Crystal record: Ba2SrMnS5O (I4mm)

This crystal was built from Ba2CaMnO6 (I4/m) by replacing Ca by Sr, then replacing 83.3% of the O by S in an ordered pattern.

How was it computed?
Structure relaxed by PBEsol in the program GPAW. Also run on that structure: the hybrid HSE06 (VASP) and r2SCAN (VASP).

Computing times, on virtual CPUs of a shared Intel Xeon server
Method | k-points | One run
PBEsol (GPAW) | 8×8×8 | 6.8 min on 8 CPUs
r2SCAN (VASP) | 8×8×8 | not given
HSE06 (VASP) | 4×4×4 | not given
PBEsol+DMFT (w2dynamics) | 6×6×6 | not given
One run is the wall time to compute the 10-atom cell from scratch, at fixed geometry with those k-points, plus any analysis of its bands, orbitals and charges, which differs between methods. DMFT's k-points and times are for primitive cells, which can have fewer atoms, and one run covers its bands and all the iterations of its loop.

A machine-learned potential finds that this structure, once disturbed, distorts and gains at least 143 meV per atom. The formation energy's elemental references include antiferromagnetic fcc Mn and the S8 molecule. The density of states is a broadened average over interpolated bands, and can be 20% or more from the value at the Fermi level itself. The spins were started parallel, and another order may lie lower.

Where are the atoms?
data_Ba2SrMnS5O
_symmetry_space_group_name_H-M 'I4mm'
_symmetry_Int_Tables_number 107
_cell_length_a 7.082
_cell_length_b 7.082
_cell_length_c 9.186
_cell_angle_alpha 90
_cell_angle_beta 90
_cell_angle_gamma 90
loop_
_atom_site_label
_atom_site_fract_x
_atom_site_fract_y
_atom_site_fract_z
S1 0.2749 0.2749 0.0005
S2 0 0 0.2807
O1 0 0 0.7264
Sr1 0 0 0.975
Mn1 0 0 0.5386
Ba1 0 0.5 0.2386

What does the calculation predict?
Property | Method and value
Formation energy (eV/atom) | PBEsol gives −1.421
Spin moment per atom (μB) | PBEsol gives 0.21, HSE06 gives 0.10, r2SCAN gives 0.14
Volume per atom (Å³) | PBEsol gives 23.03
Density of states within 0.4 eV of E_F (states/eV per atom) | PBEsol gives 0.65, r2SCAN gives 0.55

It has no band gap in PBEsol, and the states at the Fermi level are mainly S p. Dynamical mean-field theory (PBEsol+DMFT in w2dynamics; U = 6.8 eV and J = 0.76 eV on Mn d; a static U of 8 eV on O p and 3 eV on S p) describes the paramagnet at 600 K. Such results depend on U and J, and some true Mott insulators stay metals. The paramagnet is a metal whose carriers scatter off the localised d electrons of Mn, so no mass enhancement is given. It has unscreened d moments of up to 2.9 μB.